Relaxed structures: Cu2Se

Hydrostatic pressure was applied to Cu2Se. The atoms and the lattice relaxed at each pressure.

Cu2Se (Pn-3m), at 1.5 GPa, relaxed in PBEsol (VASP):
{"group": "Pn-3m", "origin": 2, "cell": {"a": 5.108}, "sites": [["Cu", "4c", 0, 0, 0.5], ["Se", "2a", 0.25, 0.25, 0.25]]}

Cu2Se (Pn-3m), at 3 GPa, relaxed in PBEsol (VASP):
{"group": "Pn-3m", "origin": 2, "cell": {"a": 5.072}, "sites": [["Cu", "4c", 0, 0, 0.5], ["Se", "2a", 0.25, 0.25, 0.25]]}

Cu2Se (Pn-3m), at 4.5 GPa, relaxed in PBEsol (VASP):
{"group": "Pn-3m", "origin": 2, "cell": {"a": 5.04}, "sites": [["Cu", "4c", 0, 0, 0.5], ["Se", "2a", 0.25, 0.25, 0.25]]}
